Relaxed structures: Ca2Sr2SiGe

Hydrostatic pressure was applied to Ca2Sr2SiGe. The atoms and the lattice relaxed at each pressure.

Ca2Sr2SiGe (P-4m2), relaxed in HSE06 (VASP):
{"group": "P-4m2", "cell": {"a": 5.252, "c": 7.421}, "sites": [["Ca", "2g", 0, 0.5, 0.2486], ["Ge", "1c", 0.5, 0.5, 0.5], ["Si", "1a", 0, 0, 0], ["Sr", "2g", 0, 0.5, 0.7502]]}

Ca2Sr2SiGe (P-4m2), relaxed in PBEsol (Quantum ESPRESSO):
{"group": "P-4m2", "cell": {"a": 5.188, "c": 7.331}, "sites": [["Ca", "2g", 0, 0.5, 0.2485], ["Ge", "1c", 0.5, 0.5, 0.5], ["Si", "1a", 0, 0, 0], ["Sr", "2g", 0, 0.5, 0.7497]]}

Ca2Sr2SiGe (P-4m2), relaxed in PBEsol+D3 (GPAW):
{"group": "P-4m2", "cell": {"a": 5.154, "c": 7.283}, "sites": [["Ca", "2g", 0, 0.5, 0.2483], ["Ge", "1c", 0.5, 0.5, 0.5], ["Si", "1a", 0, 0, 0], ["Sr", "2g", 0, 0.5, 0.7497]]}

Ca2Sr2SiGe (P-4m2), relaxed in TM (VASP):
{"group": "P-4m2", "cell": {"a": 5.2, "c": 7.351}, "sites": [["Ca", "2g", 0, 0.5, 0.2504], ["Ge", "1c", 0.5, 0.5, 0.5], ["Si", "1a", 0, 0, 0], ["Sr", "2g", 0, 0.5, 0.7514]]}

Ca2Sr2SiGe (P-4m2), relaxed in LDA (SIESTA):
{"group": "P-4m2", "cell": {"a": 5.119, "c": 7.237}, "sites": [["Ca", "2g", 0, 0.5, 0.2486], ["Ge", "1c", 0.5, 0.5, 0.5], ["Si", "1a", 0, 0, 0], ["Sr", "2g", 0, 0.5, 0.7494]]}

Ca2Sr2SiGe (P-4m2), at 1.5 GPa, relaxed in HSE06 (VASP):
{"group": "P-4m2", "cell": {"a": 5.183, "c": 7.321}, "sites": [["Ca", "2g", 0, 0.5, 0.2489], ["Ge", "1c", 0.5, 0.5, 0.5], ["Si", "1a", 0, 0, 0], ["Sr", "2g", 0, 0.5, 0.7503]]}

Ca2Sr2SiGe (P-4m2), at 1.5 GPa, relaxed in PBEsol (Quantum ESPRESSO):
{"group": "P-4m2", "cell": {"a": 5.118, "c": 7.232}, "sites": [["Ca", "2g", 0, 0.5, 0.2487], ["Ge", "1c", 0.5, 0.5, 0.5], ["Si", "1a", 0, 0, 0], ["Sr", "2g", 0, 0.5, 0.7499]]}

Ca2Sr2SiGe (P-4m2), at 1.5 GPa, relaxed in r2SCAN (VASP):
{"group": "P-4m2", "cell": {"a": 5.174, "c": 7.315}, "sites": [["Ca", "2g", 0, 0.5, 0.249], ["Ge", "1c", 0.5, 0.5, 0.5], ["Si", "1a", 0, 0, 0], ["Sr", "2g", 0, 0.5, 0.7497]]}

Ca2Sr2SiGe (P-4m2), at 1.5 GPa, relaxed in PBEsol+D3 (GPAW):
{"group": "P-4m2", "cell": {"a": 5.087, "c": 7.188}, "sites": [["Ca", "2g", 0, 0.5, 0.2485], ["Ge", "1c", 0.5, 0.5, 0.5], ["Si", "1a", 0, 0, 0], ["Sr", "2g", 0, 0.5, 0.7498]]}

Ca2Sr2SiGe (P-4m2), at 1.5 GPa, relaxed in TM (VASP):
{"group": "P-4m2", "cell": {"a": 5.133, "c": 7.258}, "sites": [["Ca", "2g", 0, 0.5, 0.2498], ["Ge", "1c", 0.5, 0.5, 0.5], ["Si", "1a", 0, 0, 0], ["Sr", "2g", 0, 0.5, 0.7507]]}

Ca2Sr2SiGe (P-4m2), at 1.5 GPa, relaxed in LDA (SIESTA):
{"group": "P-4m2", "cell": {"a": 5.059, "c": 7.151}, "sites": [["Ca", "2g", 0, 0.5, 0.2489], ["Ge", "1c", 0.5, 0.5, 0.5], ["Si", "1a", 0, 0, 0], ["Sr", "2g", 0, 0.5, 0.7496]]}

Ca2Sr2SiGe (P-4m2), at 3 GPa, relaxed in HSE06 (VASP):
{"group": "P-4m2", "cell": {"a": 5.121, "c": 7.234}, "sites": [["Ca", "2g", 0, 0.5, 0.249], ["Ge", "1c", 0.5, 0.5, 0.5], ["Si", "1a", 0, 0, 0], ["Sr", "2g", 0, 0.5, 0.7504]]}

Ca2Sr2SiGe (P-4m2), at 3 GPa, relaxed in PBEsol (Quantum ESPRESSO):
{"group": "P-4m2", "cell": {"a": 5.058, "c": 7.146}, "sites": [["Ca", "2g", 0, 0.5, 0.249], ["Ge", "1c", 0.5, 0.5, 0.5], ["Si", "1a", 0, 0, 0], ["Sr", "2g", 0, 0.5, 0.75]]}

Ca2Sr2SiGe (P-4m2), at 3 GPa, relaxed in r2SCAN (VASP):
{"group": "P-4m2", "cell": {"a": 5.114, "c": 7.229}, "sites": [["Ca", "2g", 0, 0.5, 0.2491], ["Ge", "1c", 0.5, 0.5, 0.5], ["Si", "1a", 0, 0, 0], ["Sr", "2g", 0, 0.5, 0.7498]]}

Ca2Sr2SiGe (P-4m2), at 3 GPa, relaxed in PBEsol+D3 (GPAW):
{"group": "P-4m2", "cell": {"a": 5.03, "c": 7.106}, "sites": [["Ca", "2g", 0, 0.5, 0.2487], ["Ge", "1c", 0.5, 0.5, 0.5], ["Si", "1a", 0, 0, 0], ["Sr", "2g", 0, 0.5, 0.75]]}

Ca2Sr2SiGe (P-4m2), at 3 GPa, relaxed in TM (VASP):
{"group": "P-4m2", "cell": {"a": 5.079, "c": 7.178}, "sites": [["Ca", "2g", 0, 0.5, 0.2504], ["Ge", "1c", 0.5, 0.5, 0.5], ["Si", "1a", 0, 0, 0], ["Sr", "2g", 0, 0.5, 0.7512]]}

Ca2Sr2SiGe (P-4m2), at 3 GPa, relaxed in LDA (SIESTA):
{"group": "P-4m2", "cell": {"a": 5.005, "c": 7.074}, "sites": [["Ca", "2g", 0, 0.5, 0.2492], ["Ge", "1c", 0.5, 0.5, 0.5], ["Si", "1a", 0, 0, 0], ["Sr", "2g", 0, 0.5, 0.7498]]}

Ca2Sr2SiGe (P-4m2), at 4.5 GPa, relaxed in HSE06 (VASP):
{"group": "P-4m2", "cell": {"a": 5.068, "c": 7.158}, "sites": [["Ca", "2g", 0, 0.5, 0.2491], ["Ge", "1c", 0.5, 0.5, 0.5], ["Si", "1a", 0, 0, 0], ["Sr", "2g", 0, 0.5, 0.7505]]}

Ca2Sr2SiGe (P-4m2), at 4.5 GPa, relaxed in PBEsol (Quantum ESPRESSO):
{"group": "P-4m2", "cell": {"a": 5.006, "c": 7.071}, "sites": [["Ca", "2g", 0, 0.5, 0.2491], ["Ge", "1c", 0.5, 0.5, 0.5], ["Si", "1a", 0, 0, 0], ["Sr", "2g", 0, 0.5, 0.7502]]}

Ca2Sr2SiGe (P-4m2), at 4.5 GPa, relaxed in r2SCAN (VASP):
{"group": "P-4m2", "cell": {"a": 5.061, "c": 7.154}, "sites": [["Ca", "2g", 0, 0.5, 0.2493], ["Ge", "1c", 0.5, 0.5, 0.5], ["Si", "1a", 0, 0, 0], ["Sr", "2g", 0, 0.5, 0.7499]]}

Ca2Sr2SiGe (P-4m2), at 4.5 GPa, relaxed in PBEsol+D3 (GPAW):
{"group": "P-4m2", "cell": {"a": 4.98, "c": 7.034}, "sites": [["Ca", "2g", 0, 0.5, 0.2489], ["Ge", "1c", 0.5, 0.5, 0.5], ["Si", "1a", 0, 0, 0], ["Sr", "2g", 0, 0.5, 0.7501]]}

Ca2Sr2SiGe (P-4m2), at 4.5 GPa, relaxed in TM (VASP):
{"group": "P-4m2", "cell": {"a": 5.029, "c": 7.11}, "sites": [["Ca", "2g", 0, 0.5, 0.2491], ["Ge", "1c", 0.5, 0.5, 0.5], ["Si", "1a", 0, 0, 0], ["Sr", "2g", 0, 0.5, 0.7503]]}

Ca2Sr2SiGe (P-4m2), at 4.5 GPa, relaxed in LDA (SIESTA):
{"group": "P-4m2", "cell": {"a": 4.958, "c": 7.006}, "sites": [["Ca", "2g", 0, 0.5, 0.2494], ["Ge", "1c", 0.5, 0.5, 0.5], ["Si", "1a", 0, 0, 0], ["Sr", "2g", 0, 0.5, 0.75]]}
